Trigonal Li2GeMoO6 from first principles

The starting structure is that of LiNbO3 (R-3c), with Nb replaced by equal parts of Ge and Mo in one ordered arrangement.

VASP relaxed the cell in PBEsol, with PBE PAW potentials (Li_sv, O, Ge_d, Mo_sv), a 520 eV cutoff, Gaussian smearing of 0.02 eV. That geometry also served for the hybrid HSE06@PBE (GPAW). A copy was also relaxed with the machine-learned potential PET-OMat-S.

Computing times, on virtual CPUs of a shared Intel Xeon server
Method | k-points | One run
PBEsol (VASP) | 6×6×6 | not given
MS2 (VASP) | 6×6×6 | not given
HSE06@PBE (GPAW) | 4×4×4 | 6.4 min on 2 CPUs
PET-OMat-S | n/a | under 1 s on 1 CPU
One run is the wall time to compute the 10-atom cell from scratch, at fixed geometry with those k-points, plus any analysis of its bands, orbitals and charges, which differs between methods.

data_Li2GeMoO6
_symmetry_space_group_name_H-M 'R-3'
_symmetry_Int_Tables_number 148
_cell_length_a 5.013
_cell_length_b 5.013
_cell_length_c 13.091
_cell_angle_alpha 90
_cell_angle_beta 90
_cell_angle_gamma 120
loop_
_atom_site_label
_atom_site_fract_x
_atom_site_fract_y
_atom_site_fract_z
Li1 0 0 0.2225
O1 0.3901 0.0065 0.2485
Ge1 0 0 0
Mo1 0 0 0.5

Li has 6 O at 1.97 to 2.36 Å; Ge has 6 O at 1.89 Å; Mo has 6 O at 1.91 Å.

At 0 K, PBEsol finds no imaginary vibration at the zone centre, though local-orbital optB88-vdW in the program SIESTA finds it unstable, with imaginary vibration at the zone centre (down to 90i cm⁻¹).

Property | Method and value
Band gap (eV) | PBEsol gives 2.38, HSE06@PBE gives 4.02
Formation energy (eV/atom) | PBEsol gives −2.013
Volume per atom (Å³) | PBEsol gives 9.50, PET-OMat-S gives 9.77
Mean static permittivity | PBEsol gives 44.9
Bulk modulus (GPa) | PBEsol gives 162, PET-OMat-S gives 149
Harmonic-mean hole mass (m_e) | PBEsol gives 1.91
Long-wavelength refractive index | PBEsol gives 2.49

In PBEsol the gap is indirect; the valence edge is mainly O p; the conduction edge is mainly Mo d and O p.